Tetragonal Sc2Zr2Au from first principles

Sc2Zr2Au was derived from Sc2Zr2Ag (I4/mmm) by replacing Ag by Au.

We optimised the atoms and lattice with plane-wave r2SCAN in our DFT code, keeping the symmetry. For comparison we relaxed it with PBEsol (our DFT code).

Computing times, on virtual CPUs of a shared AMD EPYC server
Method | k-points | One run
r2SCAN (our DFT code) | 11×11×11 | 54 s on 1 CPU
PBEsol (our DFT code) | 11×11×11 | 51 s on 1 CPU
TM (VASP) | 11×11×11 | not given
revTPSS (VASP) | 11×11×11 | not given
HSE06 (our DFT code) | 9×9×9 | 62 s on 8 CPUs
One run is the wall time to compute the 5-atom cell from scratch, at fixed geometry with those k-points, plus any analysis of its bands, orbitals and charges, which differs between methods.

The plasma energy is the unscreened one, from the bands' slopes on the Fermi surface, which was sampled on a fine grid of its own, and not on the k-mesh. It is not the plasmon's energy, which is shifted by transitions between bands. Among metals that have been measured, Drude fits to optical data mostly come within 10% of such values for simple and noble metals. They are up to about 40% lower for transition metals and their compounds, and lower still for strongly correlated ones. The mean over directions is a root mean square. Spin-orbit coupling can matter with Au: in tests on metals with 5d elements, it lowered the plasma energy by 5% typically and 17% at most. The resistivity is only the part that phonons cause in a perfect, ordered crystal, by the Boltzmann equation with harmonic phonons and no thermal expansion. In tests, half of 74 compounds measured 1.1 to 2 times r2SCAN's value, or 1.2 to 2.1 times PBEsol's, in part from their defects. A quarter measured more, carbides often several times as much, and a few about a third less than was computed. Spin-orbit coupling is left out, and can matter with Au: in tests with Ta, W, Re, Ir and Pt, leaving it out put the resistivity 4 to 36% low. With a mean free path under about 3 nm a real metal's resistivity begins to saturate. That is left out, and may be why PBEsol puts titanium's and vanadium's about 25% high. Vanadium's is 60% high in r2SCAN, which makes its coupling too strong. The mean over directions is the inverse of the mean conductivity, and is near a polycrystal's value.

The crystal is tetragonal (I4/mmm). Its primitive cell in POSCAR format:
Sc2Zr2Au
1.0
0 -3.234 0
-3.234 0 0
1.617 -1.617 -10.4638
Sc Zr Au
2 2 1
Direct
0.4125 0.5875 0.175
0.5875 0.4125 0.825
0.1963 0.8037 0.6073
0.8037 0.1963 0.3927
0 0 0

At 0 K, r2SCAN finds no imaginary vibration in a supercell of 320 atoms.

Property | r2SCAN | PBEsol
Formation energy (eV/atom) | −0.332 | −0.325
Volume per atom (Å³) | 21.89 | 21.01
Resistivity from phonons at 300 K (mean over directions), in μΩ cm | 88.5 | 57.8
Drude plasma energy (mean over directions), in eV | 3.76 | 3.95

It has no band gap in r2SCAN, and the states at the Fermi level are mainly Zr d and Sc d. It has none in HSE06 either.